Relaxed structures: LaYRu2Zn

In LaYRu2Zn, one Y atom in 6 was replaced by Ti or Hf. All runs used one cell of 30 atoms, in which the atoms and the lattice relaxed.

LaYRu2Zn (Cm), relaxed in r2SCAN:
{"group": "Cm", "cell": {"a": 9.421, "b": 5.695, "c": 4.334, "beta": 117.37}, "sites": [["La", "2a", 0.4984, 0.5, 0.9983], ["Ru", "4b", 0.2176, 0.2291, 0.7177], ["Y", "2a", 0.4183, 0, 0.4184], ["Zn", "2a", 0.2051, 0.5, 0.2052]]}

LaYRu2Zn (Cm), relaxed in PBEsol:
{"group": "Cm", "cell": {"a": 9.311, "b": 5.665, "c": 4.263, "beta": 117.24}, "sites": [["La", "2a", 0, 0, 0.9999], ["Ru", "4b", 0.217, 0.2309, 0.717], ["Y", "2a", 0.4181, 0, 0.4181], ["Zn", "2a", 0.205, 0.5, 0.2051]]}

LaYRu2Zn (Cm), relaxed in HSE06:
{"group": "Cm", "cell": {"a": 9.421, "b": 5.645, "c": 4.409, "beta": 117.9}, "sites": [["La", "2a", 0.4985, 0.5, 0.9979], ["Ru", "4b", 0.2164, 0.2257, 0.7167], ["Y", "2a", 0.4197, 0, 0.4196], ["Zn", "2a", 0.2061, 0.5, 0.2063]]}

LaYRu2Zn (Cm), relaxed in HISS:
{"group": "Cm", "cell": {"a": 9.433, "b": 5.605, "c": 4.449, "beta": 118.11}, "sites": [["La", "2a", 0.499, 0.5, 0.9979], ["Ru", "4b", 0.2161, 0.2257, 0.7165], ["Y", "2a", 0.4199, 0, 0.4198], ["Zn", "2a", 0.206, 0.5, 0.2063]]}

Ti substituting for Y in LaYRu2Zn (Cm), 1 in 6, relaxed in r2SCAN:
30
Lattice="8.6062 0 -0.0025 4.3007 0 8.2913 2.1504 -8.5456 4.1457" pbc="T T T"
Ru 4.3 -1.563 2.294
Ru 4.298 -4.156 2.396
Ru 8.611 -4.111 2.354
Zn 2.167 0 2.441
Zn 6.439 0 2.436
Ru 8.611 -1.47 2.584
La 6.47 -2.803 4.186
La 10.734 -2.84 4.189
Ti 8.619 0 4.577
Y 4.318 -5.683 4.842
Y 8.591 -5.702 4.843
Y 4.283 0 4.772
Ru 6.45 -6.982 6.44
Ru 6.499 -1.297 6.403
Ru 10.71 -1.308 6.417
Ru 6.449 -4.389 6.541
Ru 10.761 -4.435 6.5
Zn 8.608 -2.894 6.604
Zn 4.298 -2.829 6.616
Ru 10.762 -7.075 6.73
La 4.312 0 8.232
La 8.595 0 8.162
La 8.621 -5.743 8.332
La 12.884 -5.706 8.335
Y 6.468 -2.862 8.987
Y 10.741 -2.844 8.989
Ru 8.649 -7.248 10.548
Ru 12.86 -7.237 10.562
Zn 10.758 -5.651 10.75
Zn 6.448 -5.717 10.761

Ti substituting for Y in LaYRu2Zn (Cm), 1 in 6, relaxed in PBEsol:
30
Lattice="8.4714 0 -0.0024 4.2334 0 8.1956 2.1167 -8.4991 4.0978" pbc="T T T"
Ru 8.48 -4.108 2.322
Ru 4.235 -1.538 2.275
Ru 4.223 -4.15 2.357
Zn 2.133 0 2.433
Zn 6.341 0 2.431
Ru 8.476 -1.461 2.557
La 6.369 -2.798 4.115
La 10.567 -2.828 4.114
Ti 8.484 0 4.591
Y 4.22 0 4.733
Y 4.247 -5.654 4.78
Y 8.459 -5.668 4.783
Ru 6.406 -1.292 6.332
Ru 10.532 -1.301 6.344
Ru 6.351 -6.961 6.373
Ru 10.597 -4.391 6.42
Ru 6.34 -4.349 6.455
Zn 8.472 -2.871 6.519
Zn 4.229 -2.799 6.526
Ru 10.593 -7.038 6.655
La 8.461 0 8.09
La 8.486 -5.701 8.213
La 12.684 -5.671 8.212
La 4.243 0 8.158
Y 6.363 -2.845 8.877
Y 10.576 -2.831 8.881
Ru 8.522 -7.208 10.429
Ru 12.649 -7.199 10.442
Zn 6.346 -5.7 10.624
Zn 10.589 -5.628 10.617

Ti substituting for Y in LaYRu2Zn (Cm), 1 in 6, relaxed in HSE06:
30
Lattice="8.7622 0 -0.0012 4.3799 0 8.2527 2.1899 -8.4673 4.1263" pbc="T T T"
Ru 4.378 -1.578 2.298
Ru 4.383 -4.112 2.382
Ru 8.762 -4.031 2.35
Zn 2.207 0 2.436
Zn 6.555 0 2.428
Ru 8.767 -1.462 2.586
La 6.579 -2.778 4.163
La 10.936 -2.813 4.167
Ti 8.771 0 4.528
Y 4.363 0 4.745
Y 4.402 -5.63 4.804
Y 8.742 -5.646 4.801
Ru 6.568 -6.889 6.424
Ru 6.603 -1.271 6.4
Ru 10.922 -1.278 6.414
Ru 6.573 -4.355 6.509
Ru 10.952 -4.436 6.476
Zn 8.772 -2.855 6.549
Zn 4.371 -2.811 6.579
Ru 10.957 -7.006 6.713
La 8.749 0 8.123
La 4.392 0 8.202
La 8.769 -5.689 8.289
La 13.126 -5.654 8.293
Y 6.592 -2.837 8.93
Y 10.932 -2.821 8.928
Ru 8.793 -7.197 10.526
Ru 13.112 -7.189 10.54
Zn 6.561 -5.656 10.705
Zn 10.961 -5.612 10.676

Ti substituting for Y in LaYRu2Zn (Cm), 1 in 6, relaxed in HISS:
30
Lattice="8.866 0 -0.0014 4.4315 0 8.2417 2.2158 -8.3929 4.1208" pbc="T T T"
Ru 4.428 -1.56 2.304
Ru 4.433 -4.079 2.373
Ru 8.865 -3.979 2.356
Zn 2.226 0 2.445
Zn 6.638 0 2.435
Ru 8.87 -1.45 2.574
La 6.648 -2.759 4.155
La 11.077 -2.792 4.155
Ti 8.871 0 4.517
Y 4.417 0 4.743
Y 4.461 -5.587 4.793
Y 8.84 -5.598 4.791
Ru 6.644 -6.833 6.425
Ru 6.681 -1.261 6.396
Ru 11.053 -1.266 6.41
Ru 11.081 -4.414 6.476
Ru 6.649 -4.314 6.494
Zn 8.875 -2.826 6.527
Zn 4.422 -2.788 6.575
Ru 11.086 -6.942 6.695
La 8.855 0 8.109
La 4.445 0 8.196
La 8.864 -5.633 8.275
La 13.292 -5.601 8.276
Y 6.676 -2.806 8.913
Y 11.056 -2.795 8.912
Ru 8.897 -7.132 10.516
Ru 13.268 -7.127 10.531
Zn 11.091 -5.567 10.648
Zn 6.638 -5.605 10.696

Hf substituting for Y in LaYRu2Zn (Cm), 1 in 6, relaxed in r2SCAN:
30
Lattice="8.6012 0 -0.0027 4.298 0 8.3012 2.149 -8.5758 4.1506" pbc="T T T"
La 8.612 0 0.023
Ru 8.604 -4.155 2.318
Ru 4.298 -1.557 2.321
Ru 4.295 -4.193 2.355
Ru 8.606 -1.515 2.503
Zn 2.152 0 2.494
Zn 6.45 0 2.485
La 10.738 -2.864 4.159
La 6.458 -2.833 4.158
Y 4.319 -5.696 4.83
Y 8.581 -5.709 4.831
Y 4.287 0 4.819
Hf 8.613 0 4.795
Ru 6.504 -1.289 6.423
Ru 10.693 -1.294 6.437
Ru 6.447 -7.019 6.471
Ru 6.444 -4.383 6.505
Ru 10.753 -4.421 6.468
Zn 8.602 -2.873 6.581
Zn 4.294 -2.83 6.596
Ru 10.755 -7.061 6.654
La 8.607 -5.743 8.309
La 12.887 -5.711 8.31
La 8.589 0 8.29
Y 6.468 -2.88 8.981
Y 10.73 -2.867 8.981
Ru 8.653 -7.287 10.574
Ru 12.842 -7.282 10.588
Zn 6.443 -5.746 10.747
Zn 10.751 -5.703 10.732

Hf substituting for Y in LaYRu2Zn (Cm), 1 in 6, relaxed in PBEsol:
30
Lattice="8.4629 0 -0.0026 4.2289 0 8.2152 2.1144 -8.5332 4.1076" pbc="T T T"
La 0.007 0 0.012
Ru 4.221 -4.178 2.334
Ru 8.471 -4.147 2.303
Ru 4.23 -1.533 2.302
Ru 8.466 -1.501 2.473
Zn 2.118 0 2.468
Zn 6.345 0 2.462
La 6.354 -2.821 4.103
La 10.566 -2.848 4.102
Y 4.247 -5.672 4.781
Y 8.446 -5.68 4.783
Y 4.22 0 4.774
Hf 8.473 0 4.76
Ru 6.344 -7 6.41
Ru 6.335 -4.355 6.442
Ru 10.586 -4.386 6.41
Ru 6.401 -1.297 6.362
Ru 10.52 -1.301 6.373
Zn 8.464 -2.867 6.517
Zn 4.226 -2.813 6.525
Ru 10.581 -7.032 6.581
La 8.468 -5.712 8.211
La 12.681 -5.685 8.21
La 8.452 0 8.195
Y 6.361 -2.861 8.888
Y 10.56 -2.853 8.891
Ru 8.516 -7.236 10.469
Ru 12.635 -7.232 10.481
Zn 6.34 -5.72 10.633
Zn 10.578 -5.666 10.624

Hf substituting for Y in LaYRu2Zn (Cm), 1 in 6, relaxed in HSE06:
30
Lattice="8.7665 0 -0.0008 4.3824 0 8.2709 2.1912 -8.4846 4.1355" pbc="T T T"
La 8.777 0 0.03
Ru 8.766 -4.072 2.325
Ru 4.381 -1.567 2.324
Ru 4.384 -4.128 2.356
Ru 8.769 -1.516 2.503
Zn 2.193 0 2.479
Zn 6.573 0 2.47
La 6.58 -2.805 4.143
La 10.951 -2.834 4.145
Y 4.406 -5.636 4.799
Y 8.744 -5.646 4.798
Y 4.371 0 4.791
Hf 8.777 0 4.76
Ru 6.62 -1.256 6.419
Ru 10.911 -1.259 6.43
Ru 6.572 -6.918 6.459
Ru 6.575 -4.357 6.491
Ru 10.957 -4.412 6.461
Zn 8.771 -2.833 6.541
Ru 10.961 -6.969 6.638
Zn 4.376 -2.808 6.568
La 8.771 -5.679 8.279
La 13.142 -5.651 8.281
La 8.756 0 8.255
Y 6.597 -2.848 8.935
Y 10.935 -2.838 8.933
Ru 8.811 -7.229 10.554
Ru 13.102 -7.226 10.566
Zn 6.567 -5.676 10.704
Zn 10.962 -5.652 10.676

Hf substituting for Y in LaYRu2Zn (Cm), 1 in 6, relaxed in HISS:
30
Lattice="8.8603 0 -0.0003 4.4297 0 8.2614 2.2149 -8.417 4.1307" pbc="T T T"
La 8.869 0 0.033
Ru 8.859 -4.035 2.326
Ru 4.427 -1.552 2.328
Ru 4.431 -4.097 2.352
Ru 8.863 -1.506 2.499
Zn 2.211 0 2.483
Zn 6.648 0 2.473
La 6.646 -2.787 4.133
La 11.076 -2.815 4.135
Y 4.457 -5.596 4.792
Y 8.834 -5.601 4.789
Y 4.419 0 4.788
Hf 8.87 0 4.753
Ru 6.691 -1.244 6.415
Ru 11.028 -1.247 6.428
Ru 6.641 -6.865 6.459
Ru 11.074 -4.382 6.457
Ru 6.646 -4.32 6.483
Zn 8.865 -2.803 6.524
Ru 11.078 -6.911 6.63
Zn 4.424 -2.785 6.565
La 8.854 0 8.243
La 8.86 -5.63 8.264
La 13.291 -5.602 8.266
Y 6.672 -2.821 8.922
Y 11.049 -2.816 8.92
Ru 8.906 -7.173 10.546
Ru 13.242 -7.17 10.559
Zn 6.638 -5.632 10.696
Zn 11.08 -5.614 10.654
